Relaxed structures: GaSb

The outermost plane of Sb on both faces of a (100) film of GaSb was replaced by P, As or Bi. The film has 8 atoms in its cell. They relaxed, at the in-plane lattice that an earlier step gave it.

A (100) film of GaSb, about 11 Å thick, relaxed in rev-vdW-DF2 (VASP):
8
Lattice="5.4395 0 0 0 3.0854 0 0 0 21.1594" pbc="T T F"
Sb 2.72 1.928 5.896
Ga 0 1.928 6.804
Ga 2.72 0.386 8.449
Sb 0 0.385 9.335
Sb 2.72 1.928 11.824
Ga 0 1.929 12.711
Ga 2.72 0.385 14.356
Sb 0 0.386 15.264

A (100) film of GaSb, about 11 Å thick, with P for the outermost Sb, relaxed in rev-vdW-DF2 (VASP):
8
Lattice="5.4395 0 0 0 3.0854 0 0 0 22.0089" pbc="T T F"
P 2.72 1.928 7.228
Ga 0 1.928 7.495
Ga 2.72 0.386 9.154
Sb 0 0.386 10.022
Sb 2.72 1.928 11.987
Ga 0 1.928 12.855
Ga 2.72 0.385 14.514
P 0 0.386 14.781

A (100) film of GaSb, about 11 Å thick, with As for the outermost Sb, relaxed in rev-vdW-DF2 (VASP):
8
Lattice="5.4395 0 0 0 3.0854 0 0 0 22.0089" pbc="T T F"
As 2.72 1.928 6.522
Ga 0 1.928 7.162
Ga 2.72 0.386 8.752
Sb 0 0.386 9.779
Sb 2.72 1.928 12.229
Ga 0 1.928 13.257
Ga 2.72 0.386 14.847
As 0 0.386 15.487

A (100) film of GaSb, about 11 Å thick, with Bi for the outermost Sb, relaxed in rev-vdW-DF2 (VASP):
8
Lattice="5.4395 0 0 0 3.0854 0 0 0 22.0089" pbc="T T F"
Bi 2.72 1.929 6.214
Ga 0 1.927 7.3
Ga 2.72 0.387 8.938
Sb 0 0.385 9.79
Sb 2.72 1.928 12.219
Ga 0 1.93 13.071
Ga 2.72 0.384 14.709
Bi 0 0.386 15.795
